Relaxed structures: C28H16N2

Shear strain was applied to C28H16N2 between [010] and [001]. The strain is the decrease of the right angle between them, in hundredths of a radian. Only the atoms relaxed in the strained cells.

C28H16N2 (C2/c), relaxed in r2SCAN+D3(BJ)-ATM:
{"group": "C2/c", "cell": {"a": 10.931, "b": 23.861, "c": 7.157, "beta": 97.24}, "sites": [["C", "4e", 0, 0.1427, 0.75], ["C", "4e", 0, 0.2019, 0.75], ["C", "4e", 0, 0.2527, 0.75], ["C", "4e", 0, 0.3118, 0.75], ["C", "4e", 0, 0.4007, 0.25], ["C", "4e", 0, 0.4307, 0.75], ["C", "4e", 0, 0.4597, 0.25], ["C", "4e", 0, 0.4895, 0.75], ["C", "8f", 0.0759, 0.0542, 0.8747], ["C", "8f", 0.0802, 0.1122, 0.8804], ["C", "8f", 0.0945, 0.3123, 0.1993], ["C", "8f", 0.1003, 0.3702, 0.1994], ["C", "8f", 0.1064, 0.3412, 0.7108], ["C", "8f", 0.1068, 0.4011, 0.7126], ["C", "8f", 0.1825, 0.0994, 0.3617], ["C", "8f", 0.1832, 0.1586, 0.3651], ["C", "8f", 0.2135, 0.3127, 0.6692], ["C", "8f", 0.215, 0.4295, 0.6752], ["H", "8f", 0.1002, 0.0766, 0.3856], ["H", "8f", 0.102, 0.1816, 0.3931], ["H", "8f", 0.1354, 0.0301, 0.9778], ["H", "8f", 0.1426, 0.1337, 0.986], ["H", "8f", 0.1699, 0.2882, 0.1549], ["H", "8f", 0.1801, 0.3918, 0.1602], ["H", "8f", 0.2114, 0.2674, 0.6632], ["H", "8f", 0.2148, 0.4749, 0.6774], ["N", "4e", 0, 0.0249, 0.75], ["N", "4e", 0, 0.2829, 0.25]]}

C28H16N2 (C2/c), relaxed in HSE06+D3(BJ):
{"group": "C2/c", "cell": {"a": 10.893, "b": 23.823, "c": 7.229, "beta": 97.51}, "sites": [["C", "4e", 0, 0.1429, 0.75], ["C", "4e", 0, 0.2023, 0.75], ["C", "4e", 0, 0.253, 0.75], ["C", "4e", 0, 0.3123, 0.75], ["C", "4e", 0, 0.4003, 0.25], ["C", "4e", 0, 0.4308, 0.75], ["C", "4e", 0, 0.4594, 0.25], ["C", "4e", 0, 0.4898, 0.75], ["C", "8f", 0.0755, 0.0546, 0.8742], ["C", "8f", 0.0797, 0.1126, 0.88], ["C", "8f", 0.0944, 0.312, 0.2002], ["C", "8f", 0.1001, 0.3699, 0.2001], ["C", "8f", 0.1063, 0.3415, 0.7122], ["C", "8f", 0.1067, 0.4014, 0.7135], ["C", "8f", 0.1825, 0.0991, 0.3589], ["C", "8f", 0.183, 0.1584, 0.3614], ["C", "8f", 0.2138, 0.313, 0.6722], ["C", "8f", 0.2151, 0.4298, 0.6768], ["H", "8f", 0.1, 0.0764, 0.3828], ["H", "8f", 0.1016, 0.1815, 0.3886], ["H", "8f", 0.1351, 0.0305, 0.9768], ["H", "8f", 0.1418, 0.1341, 0.9857], ["H", "8f", 0.17, 0.2879, 0.1566], ["H", "8f", 0.1801, 0.3914, 0.1613], ["H", "8f", 0.2117, 0.2676, 0.667], ["H", "8f", 0.2148, 0.4752, 0.6785], ["N", "4e", 0, 0.0255, 0.75], ["N", "4e", 0, 0.2828, 0.25]]}

C28H16N2 (C2/c), +1.2% shear strain between [010] and [001], relaxed in r2SCAN+D3(BJ):
{"group": "P-1", "cell": {"a": 7.129, "b": 10.863, "c": 13.086, "alpha": 65.56, "beta": 87.55, "gamma": 82.57}, "sites": [["C", "2i", 0.1197, 0.193, 0.7758], ["C", "2i", 0.1257, 0.1297, 0.892], ["C", "2i", 0.1353, 0.0232, 0.317], ["C", "2i", 0.1376, 0.0817, 0.1984], ["C", "2i", 0.1698, 0.0985, 0.3746], ["C", "2i", 0.1741, 0.2136, 0.1406], ["C", "2i", 0.1985, 0.5925, 0.6236], ["C", "2i", 0.1991, 0.5286, 0.7395], ["C", "2i", 0.2111, 0.2346, 0.3177], ["C", "2i", 0.212, 0.2939, 0.1976], ["C", "2i", 0.2496, 0.4306, 0.1386], ["C", "2i", 0.2496, 0.4892, 0.0209], ["C", "2i", 0.2498, 0.5987, 0.801], ["C", "2i", 0.2499, 0.54, 0.919], ["C", "2i", 0.25, 0.2024, 0.5966], ["C", "2i", 0.2501, 0.1424, 0.7152], ["C", "2i", 0.2505, 0.3122, 0.3767], ["C", "2i", 0.2506, 0.2534, 0.4948], ["C", "2i", 0.2873, 0.5085, 0.1978], ["C", "2i", 0.2894, 0.4484, 0.3179], ["C", "2i", 0.3003, 0.7297, 0.7406], ["C", "2i", 0.3003, 0.782, 0.6246], ["C", "2i", 0.3244, 0.6454, 0.141], ["C", "2i", 0.3313, 0.5277, 0.3751], ["C", "2i", 0.3615, 0.7198, 0.1989], ["C", "2i", 0.3653, 0.6602, 0.3176], ["C", "2i", 0.3753, 0.9755, 0.8927], ["C", "2i", 0.3808, 0.03, 0.7765], ["H", "2i", 0.0138, 0.2781, 0.7324], ["H", "2i", 0.0225, 0.1656, 0.9401], ["H", "2i", 0.1081, 0.9185, 0.3631], ["H", "2i", 0.1136, 0.0217, 0.1527], ["H", "2i", 0.1535, 0.5412, 0.5749], ["H", "2i", 0.1602, 0.4269, 0.7825], ["H", "2i", 0.1643, 0.0555, 0.4653], ["H", "2i", 0.1755, 0.2591, 0.0498], ["H", "2i", 0.3218, 0.6904, 0.0502], ["H", "2i", 0.3377, 0.4805, 0.4658], ["H", "2i", 0.3393, 0.7883, 0.7841], ["H", "2i", 0.345, 0.8817, 0.5765], ["H", "2i", 0.3849, 0.8253, 0.1533], ["H", "2i", 0.393, 0.7189, 0.3639], ["H", "2i", 0.4785, 0.8904, 0.9413], ["H", "2i", 0.4864, 0.9884, 0.7337], ["N", "2i", 0.2492, 0.7168, 0.5651], ["N", "2i", 0.2507, 0.0228, 0.951]]}

C28H16N2 (C2/c), +1.2% shear strain between [010] and [001], relaxed in rVV10:
{"group": "P-1", "cell": {"a": 7.148, "b": 10.849, "c": 13.114, "alpha": 65.66, "beta": 87.53, "gamma": 82.5}, "sites": [["C", "2i", 0.1193, 0.1931, 0.7775], ["C", "2i", 0.1252, 0.1297, 0.894], ["C", "2i", 0.1365, 0.0203, 0.3173], ["C", "2i", 0.1381, 0.079, 0.1983], ["C", "2i", 0.1709, 0.0965, 0.3749], ["C", "2i", 0.174, 0.212, 0.1403], ["C", "2i", 0.1986, 0.5928, 0.6212], ["C", "2i", 0.1996, 0.5288, 0.7376], ["C", "2i", 0.2115, 0.2336, 0.3178], ["C", "2i", 0.2122, 0.2932, 0.1973], ["C", "2i", 0.2496, 0.4895, 0.02], ["C", "2i", 0.2496, 0.4308, 0.138], ["C", "2i", 0.2499, 0.142, 0.7165], ["C", "2i", 0.2499, 0.5996, 0.7994], ["C", "2i", 0.2499, 0.5405, 0.9177], ["C", "2i", 0.2501, 0.202, 0.5976], ["C", "2i", 0.2505, 0.3121, 0.3769], ["C", "2i", 0.2507, 0.2532, 0.4954], ["C", "2i", 0.2872, 0.5097, 0.1974], ["C", "2i", 0.2892, 0.4494, 0.3179], ["C", "2i", 0.3, 0.7317, 0.7386], ["C", "2i", 0.3002, 0.7843, 0.6222], ["C", "2i", 0.3246, 0.6475, 0.1404], ["C", "2i", 0.3304, 0.5296, 0.3752], ["C", "2i", 0.3613, 0.7226, 0.1985], ["C", "2i", 0.3643, 0.6631, 0.3175], ["C", "2i", 0.3758, 0.9735, 0.8946], ["C", "2i", 0.3808, 0.0285, 0.778], ["H", "2i", 0.0128, 0.2787, 0.7339], ["H", "2i", 0.0217, 0.1661, 0.9423], ["H", "2i", 0.1101, 0.9147, 0.3637], ["H", "2i", 0.1143, 0.0184, 0.1524], ["H", "2i", 0.1537, 0.5409, 0.5724], ["H", "2i", 0.1611, 0.4262, 0.7807], ["H", "2i", 0.1659, 0.0531, 0.4659], ["H", "2i", 0.175, 0.2575, 0.0491], ["H", "2i", 0.3225, 0.6927, 0.0492], ["H", "2i", 0.3362, 0.4824, 0.4663], ["H", "2i", 0.3388, 0.791, 0.7823], ["H", "2i", 0.3448, 0.8847, 0.574], ["H", "2i", 0.3844, 0.8289, 0.1527], ["H", "2i", 0.3914, 0.7223, 0.3641], ["H", "2i", 0.4795, 0.8878, 0.9433], ["H", "2i", 0.487, 0.9867, 0.7349], ["N", "2i", 0.2492, 0.7183, 0.5623], ["N", "2i", 0.2506, 0.0216, 0.9535]]}

C28H16N2 (C2/c), +1.2% shear strain between [010] and [001], relaxed in r2SCAN+D3(BJ)-ATM:
{"group": "P-1", "cell": {"a": 7.165, "b": 10.917, "c": 13.112, "alpha": 65.49, "beta": 87.58, "gamma": 82.66}, "sites": [["C", "2i", 0.1199, 0.1923, 0.7753], ["C", "2i", 0.1258, 0.1291, 0.8914], ["C", "2i", 0.1354, 0.0246, 0.317], ["C", "2i", 0.1381, 0.083, 0.1985], ["C", "2i", 0.1699, 0.0994, 0.3745], ["C", "2i", 0.1746, 0.2143, 0.1408], ["C", "2i", 0.1986, 0.5927, 0.6243], ["C", "2i", 0.1991, 0.5289, 0.7402], ["C", "2i", 0.2111, 0.235, 0.3176], ["C", "2i", 0.2123, 0.2942, 0.1977], ["C", "2i", 0.2495, 0.489, 0.0212], ["C", "2i", 0.2495, 0.4305, 0.1387], ["C", "2i", 0.2498, 0.5986, 0.8015], ["C", "2i", 0.2498, 0.5397, 0.9195], ["C", "2i", 0.2503, 0.1425, 0.7148], ["C", "2i", 0.2503, 0.2023, 0.5964], ["C", "2i", 0.2506, 0.3121, 0.3766], ["C", "2i", 0.2507, 0.2533, 0.4947], ["C", "2i", 0.287, 0.508, 0.198], ["C", "2i", 0.2895, 0.4478, 0.3179], ["C", "2i", 0.3001, 0.7813, 0.6252], ["C", "2i", 0.3004, 0.7292, 0.741], ["C", "2i", 0.3238, 0.6445, 0.1413], ["C", "2i", 0.3313, 0.5266, 0.375], ["C", "2i", 0.3609, 0.7183, 0.1992], ["C", "2i", 0.365, 0.6586, 0.3177], ["C", "2i", 0.3751, 0.9766, 0.8922], ["C", "2i", 0.3807, 0.031, 0.7761], ["H", "2i", 0.0142, 0.2767, 0.732], ["H", "2i", 0.0228, 0.1645, 0.9393], ["H", "2i", 0.1079, 0.9205, 0.3629], ["H", "2i", 0.114, 0.0233, 0.1529], ["H", "2i", 0.154, 0.5416, 0.5756], ["H", "2i", 0.16, 0.4277, 0.783], ["H", "2i", 0.1644, 0.0565, 0.4651], ["H", "2i", 0.1761, 0.2597, 0.0501], ["H", "2i", 0.3211, 0.6896, 0.0506], ["H", "2i", 0.3377, 0.4794, 0.4657], ["H", "2i", 0.3397, 0.7873, 0.7845], ["H", "2i", 0.3444, 0.8807, 0.5772], ["H", "2i", 0.3843, 0.8234, 0.1537], ["H", "2i", 0.3931, 0.7169, 0.3639], ["H", "2i", 0.4781, 0.8922, 0.9408], ["H", "2i", 0.4861, 0.99, 0.7335], ["N", "2i", 0.2492, 0.7164, 0.5659], ["N", "2i", 0.2505, 0.0232, 0.9504]]}

C28H16N2 (C2/c), +1.2% shear strain between [010] and [001], relaxed in HSE06+D3(BJ):
{"group": "P-1", "cell": {"a": 7.226, "b": 10.894, "c": 13.087, "alpha": 65.49, "beta": 87.51, "gamma": 82.5}, "sites": [["C", "2i", 0.1203, 0.192, 0.7746], ["C", "2i", 0.1263, 0.129, 0.8906], ["C", "2i", 0.1391, 0.025, 0.3165], ["C", "2i", 0.1409, 0.0836, 0.1978], ["C", "2i", 0.1729, 0.0996, 0.3738], ["C", "2i", 0.1762, 0.2147, 0.1402], ["C", "2i", 0.1993, 0.5933, 0.6236], ["C", "2i", 0.1998, 0.5296, 0.7394], ["C", "2i", 0.2126, 0.2355, 0.3169], ["C", "2i", 0.2132, 0.2948, 0.1971], ["C", "2i", 0.2495, 0.4894, 0.0203], ["C", "2i", 0.2496, 0.4307, 0.1384], ["C", "2i", 0.2497, 0.5992, 0.8005], ["C", "2i", 0.2497, 0.54, 0.9189], ["C", "2i", 0.2503, 0.1427, 0.7144], ["C", "2i", 0.2504, 0.2027, 0.5955], ["C", "2i", 0.2506, 0.3126, 0.3756], ["C", "2i", 0.2508, 0.2535, 0.4941], ["C", "2i", 0.2862, 0.5081, 0.1973], ["C", "2i", 0.2881, 0.4481, 0.3171], ["C", "2i", 0.2992, 0.7816, 0.6244], ["C", "2i", 0.2996, 0.7295, 0.7402], ["C", "2i", 0.3224, 0.6448, 0.1407], ["C", "2i", 0.3284, 0.5271, 0.3744], ["C", "2i", 0.3583, 0.7184, 0.1985], ["C", "2i", 0.3615, 0.6587, 0.3172], ["C", "2i", 0.3745, 0.9775, 0.8915], ["C", "2i", 0.3803, 0.032, 0.7755], ["H", "2i", 0.0146, 0.2761, 0.7313], ["H", "2i", 0.0237, 0.1644, 0.9385], ["H", "2i", 0.1123, 0.9206, 0.3625], ["H", "2i", 0.1166, 0.0238, 0.1523], ["H", "2i", 0.1556, 0.5421, 0.5748], ["H", "2i", 0.161, 0.4282, 0.782], ["H", "2i", 0.1682, 0.0566, 0.4645], ["H", "2i", 0.1772, 0.2603, 0.0494], ["H", "2i", 0.3202, 0.6898, 0.0498], ["H", "2i", 0.334, 0.4798, 0.4651], ["H", "2i", 0.3385, 0.7878, 0.7836], ["H", "2i", 0.3426, 0.8812, 0.5764], ["H", "2i", 0.3817, 0.8235, 0.1531], ["H", "2i", 0.3888, 0.7171, 0.3635], ["H", "2i", 0.477, 0.8932, 0.9401], ["H", "2i", 0.4858, 0.9912, 0.7329], ["N", "2i", 0.2491, 0.7167, 0.5655], ["N", "2i", 0.2504, 0.0238, 0.9493]]}

C28H16N2 (C2/c), +2.4% shear strain between [010] and [001], relaxed in r2SCAN+D3(BJ):
{"group": "P-1", "cell": {"a": 7.13, "b": 10.863, "c": 13.078, "alpha": 65.64, "beta": 88.17, "gamma": 82.57}, "sites": [["C", "2i", 0.1199, 0.1927, 0.7757], ["C", "2i", 0.1266, 0.1282, 0.892], ["C", "2i", 0.1355, 0.0235, 0.3175], ["C", "2i", 0.1373, 0.0816, 0.1988], ["C", "2i", 0.1705, 0.0991, 0.375], ["C", "2i", 0.173, 0.2134, 0.141], ["C", "2i", 0.1978, 0.5915, 0.6237], ["C", "2i", 0.199, 0.5277, 0.7397], ["C", "2i", 0.211, 0.2351, 0.3179], ["C", "2i", 0.2117, 0.2939, 0.1978], ["C", "2i", 0.2489, 0.4304, 0.1388], ["C", "2i", 0.2489, 0.488, 0.0212], ["C", "2i", 0.2497, 0.2034, 0.5966], ["C", "2i", 0.2498, 0.5386, 0.9194], ["C", "2i", 0.2499, 0.1427, 0.7152], ["C", "2i", 0.25, 0.5978, 0.8014], ["C", "2i", 0.2507, 0.3131, 0.3768], ["C", "2i", 0.2509, 0.2545, 0.4949], ["C", "2i", 0.2867, 0.5087, 0.1979], ["C", "2i", 0.2894, 0.449, 0.318], ["C", "2i", 0.3001, 0.7806, 0.6252], ["C", "2i", 0.3006, 0.7286, 0.7413], ["C", "2i", 0.3235, 0.6454, 0.141], ["C", "2i", 0.3316, 0.5284, 0.3752], ["C", "2i", 0.3611, 0.72, 0.199], ["C", "2i", 0.3655, 0.6607, 0.3177], ["C", "2i", 0.376, 0.9739, 0.8927], ["C", "2i", 0.3808, 0.0295, 0.7765], ["H", "2i", 0.0137, 0.2782, 0.7323], ["H", "2i", 0.0236, 0.1638, 0.9399], ["H", "2i", 0.1088, 0.919, 0.3636], ["H", "2i", 0.113, 0.0213, 0.1533], ["H", "2i", 0.1523, 0.5405, 0.5746], ["H", "2i", 0.1598, 0.4263, 0.7823], ["H", "2i", 0.1656, 0.0565, 0.4656], ["H", "2i", 0.1737, 0.2587, 0.0501], ["H", "2i", 0.3203, 0.6899, 0.0502], ["H", "2i", 0.3382, 0.4817, 0.4659], ["H", "2i", 0.3401, 0.7868, 0.7852], ["H", "2i", 0.3449, 0.88, 0.5777], ["H", "2i", 0.3842, 0.8253, 0.1532], ["H", "2i", 0.3935, 0.7196, 0.3638], ["H", "2i", 0.4791, 0.8881, 0.9414], ["H", "2i", 0.486, 0.9881, 0.7338], ["N", "2i", 0.2484, 0.7154, 0.5656], ["N", "2i", 0.2519, 0.0207, 0.951]]}

C28H16N2 (C2/c), +2.4% shear strain between [010] and [001], relaxed in r2SCAN+D3(BJ)-ATM:
{"group": "P-1", "cell": {"a": 7.166, "b": 10.917, "c": 13.105, "alpha": 65.56, "beta": 88.2, "gamma": 82.66}, "sites": [["C", "2i", 0.1202, 0.192, 0.7751], ["C", "2i", 0.1265, 0.128, 0.8912], ["C", "2i", 0.1359, 0.0251, 0.317], ["C", "2i", 0.1377, 0.0831, 0.1986], ["C", "2i", 0.1705, 0.1001, 0.3745], ["C", "2i", 0.1737, 0.2143, 0.1409], ["C", "2i", 0.1981, 0.5918, 0.624], ["C", "2i", 0.199, 0.5282, 0.7399], ["C", "2i", 0.2113, 0.2354, 0.3177], ["C", "2i", 0.2118, 0.2943, 0.1978], ["C", "2i", 0.2489, 0.4304, 0.1388], ["C", "2i", 0.249, 0.4883, 0.0212], ["C", "2i", 0.2497, 0.5389, 0.9195], ["C", "2i", 0.2498, 0.5977, 0.8016], ["C", "2i", 0.2502, 0.2032, 0.5964], ["C", "2i", 0.2503, 0.1426, 0.7148], ["C", "2i", 0.2509, 0.3128, 0.3767], ["C", "2i", 0.2512, 0.2543, 0.4947], ["C", "2i", 0.2865, 0.5081, 0.198], ["C", "2i", 0.2895, 0.4483, 0.318], ["C", "2i", 0.2996, 0.7801, 0.6257], ["C", "2i", 0.3002, 0.728, 0.7415], ["C", "2i", 0.323, 0.6444, 0.1414], ["C", "2i", 0.3316, 0.5272, 0.3751], ["C", "2i", 0.3605, 0.7184, 0.1993], ["C", "2i", 0.3653, 0.659, 0.3178], ["C", "2i", 0.3756, 0.975, 0.8924], ["C", "2i", 0.3808, 0.0304, 0.7764], ["H", "2i", 0.0144, 0.2769, 0.7316], ["H", "2i", 0.0236, 0.1631, 0.9389], ["H", "2i", 0.1087, 0.921, 0.363], ["H", "2i", 0.1133, 0.0232, 0.153], ["H", "2i", 0.1533, 0.5409, 0.575], ["H", "2i", 0.16, 0.4271, 0.7824], ["H", "2i", 0.1655, 0.0574, 0.4651], ["H", "2i", 0.1745, 0.2594, 0.0502], ["H", "2i", 0.3196, 0.6892, 0.0506], ["H", "2i", 0.3385, 0.4803, 0.4658], ["H", "2i", 0.3396, 0.786, 0.7853], ["H", "2i", 0.3437, 0.8793, 0.578], ["H", "2i", 0.3836, 0.8233, 0.1537], ["H", "2i", 0.3938, 0.7174, 0.364], ["H", "2i", 0.4785, 0.89, 0.9412], ["H", "2i", 0.4858, 0.9895, 0.7339], ["N", "2i", 0.2484, 0.7154, 0.566], ["N", "2i", 0.2513, 0.0214, 0.9504]]}

C28H16N2 (C2/c), +2.4% shear strain between [010] and [001], relaxed in HSE06+D3(BJ):
{"group": "P-1", "cell": {"a": 7.226, "b": 10.894, "c": 13.079, "alpha": 65.57, "beta": 88.14, "gamma": 82.5}, "sites": [["C", "2i", 0.1205, 0.1918, 0.7742], ["C", "2i", 0.1268, 0.1279, 0.8903], ["C", "2i", 0.1395, 0.0255, 0.3164], ["C", "2i", 0.1405, 0.0837, 0.1978], ["C", "2i", 0.1736, 0.1002, 0.3738], ["C", "2i", 0.1754, 0.2146, 0.1401], ["C", "2i", 0.199, 0.5925, 0.6232], ["C", "2i", 0.1997, 0.5289, 0.739], ["C", "2i", 0.2129, 0.236, 0.3168], ["C", "2i", 0.213, 0.2948, 0.197], ["C", "2i", 0.249, 0.4889, 0.0203], ["C", "2i", 0.2491, 0.4305, 0.1384], ["C", "2i", 0.2496, 0.5983, 0.8005], ["C", "2i", 0.2496, 0.5392, 0.9189], ["C", "2i", 0.2504, 0.1427, 0.7144], ["C", "2i", 0.2505, 0.2034, 0.5955], ["C", "2i", 0.2511, 0.3132, 0.3756], ["C", "2i", 0.2514, 0.2544, 0.4941], ["C", "2i", 0.286, 0.5081, 0.1974], ["C", "2i", 0.2883, 0.4485, 0.3172], ["C", "2i", 0.2985, 0.7806, 0.6248], ["C", "2i", 0.2992, 0.7284, 0.7407], ["C", "2i", 0.3217, 0.6446, 0.1407], ["C", "2i", 0.3291, 0.5276, 0.3744], ["C", "2i", 0.3581, 0.7183, 0.1986], ["C", "2i", 0.3619, 0.659, 0.3173], ["C", "2i", 0.3749, 0.976, 0.8917], ["C", "2i", 0.3804, 0.0313, 0.7758], ["H", "2i", 0.0147, 0.2763, 0.7307], ["H", "2i", 0.0243, 0.163, 0.9379], ["H", "2i", 0.1131, 0.9212, 0.3625], ["H", "2i", 0.116, 0.0238, 0.1523], ["H", "2i", 0.1552, 0.5415, 0.5741], ["H", "2i", 0.1613, 0.4277, 0.7813], ["H", "2i", 0.1695, 0.0575, 0.4644], ["H", "2i", 0.1758, 0.26, 0.0493], ["H", "2i", 0.3188, 0.6893, 0.0498], ["H", "2i", 0.3352, 0.4806, 0.4652], ["H", "2i", 0.3381, 0.7866, 0.7844], ["H", "2i", 0.3416, 0.88, 0.5772], ["H", "2i", 0.3813, 0.8233, 0.1532], ["H", "2i", 0.3898, 0.7175, 0.3635], ["H", "2i", 0.4774, 0.8911, 0.9406], ["H", "2i", 0.4857, 0.9908, 0.7335], ["N", "2i", 0.2483, 0.7158, 0.5655], ["N", "2i", 0.251, 0.022, 0.9492]]}

C28H16N2 (C2/c), +3.6% shear strain between [010] and [001], relaxed in r2SCAN+D3(BJ):
{"group": "P-1", "cell": {"a": 7.13, "b": 10.863, "c": 13.072, "alpha": 65.72, "beta": 88.8, "gamma": 82.57}, "sites": [["C", "2i", 0.1204, 0.1922, 0.7753], ["C", "2i", 0.1266, 0.1276, 0.8915], ["C", "2i", 0.1361, 0.0238, 0.3164], ["C", "2i", 0.1367, 0.082, 0.1978], ["C", "2i", 0.1711, 0.0992, 0.3742], ["C", "2i", 0.1725, 0.2134, 0.1403], ["C", "2i", 0.1971, 0.5918, 0.6227], ["C", "2i", 0.1986, 0.5278, 0.7387], ["C", "2i", 0.2114, 0.2938, 0.1974], ["C", "2i", 0.2118, 0.235, 0.3175], ["C", "2i", 0.2486, 0.4303, 0.1386], ["C", "2i", 0.2486, 0.4882, 0.0209], ["C", "2i", 0.2494, 0.5975, 0.8011], ["C", "2i", 0.2495, 0.5387, 0.9191], ["C", "2i", 0.2507, 0.142, 0.7155], ["C", "2i", 0.2509, 0.2029, 0.5969], ["C", "2i", 0.2518, 0.3127, 0.3769], ["C", "2i", 0.2523, 0.2542, 0.4952], ["C", "2i", 0.2865, 0.5084, 0.1982], ["C", "2i", 0.2901, 0.4487, 0.3184], ["C", "2i", 0.2989, 0.7805, 0.6255], ["C", "2i", 0.2997, 0.7282, 0.7415], ["C", "2i", 0.3226, 0.6452, 0.1417], ["C", "2i", 0.3323, 0.5282, 0.3758], ["C", "2i", 0.3601, 0.7196, 0.1999], ["C", "2i", 0.3654, 0.6604, 0.3185], ["C", "2i", 0.3763, 0.9725, 0.8939], ["C", "2i", 0.3814, 0.0283, 0.7777], ["H", "2i", 0.0142, 0.2782, 0.7311], ["H", "2i", 0.0234, 0.1633, 0.9388], ["H", "2i", 0.1093, 0.9194, 0.3623], ["H", "2i", 0.1118, 0.0219, 0.1519], ["H", "2i", 0.1519, 0.5408, 0.5733], ["H", "2i", 0.16, 0.4264, 0.781], ["H", "2i", 0.1666, 0.0566, 0.4648], ["H", "2i", 0.1726, 0.2587, 0.0494], ["H", "2i", 0.3188, 0.6899, 0.0508], ["H", "2i", 0.3389, 0.7864, 0.7858], ["H", "2i", 0.3394, 0.4813, 0.4667], ["H", "2i", 0.3431, 0.8799, 0.5782], ["H", "2i", 0.3828, 0.8249, 0.1544], ["H", "2i", 0.3936, 0.7191, 0.365], ["H", "2i", 0.4794, 0.8863, 0.9432], ["H", "2i", 0.4867, 0.9868, 0.7356], ["N", "2i", 0.2474, 0.7157, 0.5652], ["N", "2i", 0.2516, 0.0196, 0.9513]]}

C28H16N2 (C2/c), +3.6% shear strain between [010] and [001], relaxed in r2SCAN+D3(BJ)-ATM:
{"group": "P-1", "cell": {"a": 7.166, "b": 10.917, "c": 13.098, "alpha": 65.64, "beta": 88.83, "gamma": 82.66}, "sites": [["C", "2i", 0.1208, 0.1917, 0.7745], ["C", "2i", 0.1267, 0.1273, 0.8906], ["C", "2i", 0.1363, 0.0254, 0.3161], ["C", "2i", 0.1373, 0.0835, 0.1977], ["C", "2i", 0.1714, 0.1002, 0.3739], ["C", "2i", 0.1731, 0.2145, 0.1403], ["C", "2i", 0.1974, 0.5919, 0.6236], ["C", "2i", 0.1986, 0.5281, 0.7393], ["C", "2i", 0.2117, 0.2943, 0.1976], ["C", "2i", 0.2119, 0.2354, 0.3175], ["C", "2i", 0.2486, 0.488, 0.0213], ["C", "2i", 0.2487, 0.4302, 0.1389], ["C", "2i", 0.2494, 0.5973, 0.8017], ["C", "2i", 0.2495, 0.5385, 0.9196], ["C", "2i", 0.251, 0.1421, 0.715], ["C", "2i", 0.2512, 0.2029, 0.5965], ["C", "2i", 0.2519, 0.3126, 0.3768], ["C", "2i", 0.2525, 0.2541, 0.4949], ["C", "2i", 0.2864, 0.5078, 0.1984], ["C", "2i", 0.2899, 0.448, 0.3184], ["C", "2i", 0.2988, 0.7796, 0.6263], ["C", "2i", 0.2997, 0.7274, 0.7421], ["C", "2i", 0.3221, 0.6441, 0.1421], ["C", "2i", 0.3321, 0.5269, 0.3759], ["C", "2i", 0.3595, 0.7179, 0.2003], ["C", "2i", 0.365, 0.6585, 0.3189], ["C", "2i", 0.3759, 0.9736, 0.8932], ["C", "2i", 0.3814, 0.0293, 0.7773], ["H", "2i", 0.0149, 0.277, 0.7304], ["H", "2i", 0.0237, 0.1625, 0.9377], ["H", "2i", 0.1093, 0.9215, 0.3619], ["H", "2i", 0.1123, 0.0238, 0.1519], ["H", "2i", 0.1526, 0.5411, 0.5741], ["H", "2i", 0.1597, 0.4272, 0.7815], ["H", "2i", 0.1669, 0.0576, 0.4644], ["H", "2i", 0.1733, 0.2597, 0.0496], ["H", "2i", 0.3181, 0.6889, 0.0513], ["H", "2i", 0.3391, 0.7853, 0.7863], ["H", "2i", 0.3393, 0.48, 0.4666], ["H", "2i", 0.3427, 0.8787, 0.579], ["H", "2i", 0.382, 0.8229, 0.155], ["H", "2i", 0.3934, 0.7169, 0.3653], ["H", "2i", 0.4787, 0.8881, 0.9426], ["H", "2i", 0.4865, 0.9882, 0.7354], ["N", "2i", 0.2474, 0.7153, 0.566], ["N", "2i", 0.2515, 0.0202, 0.9505]]}
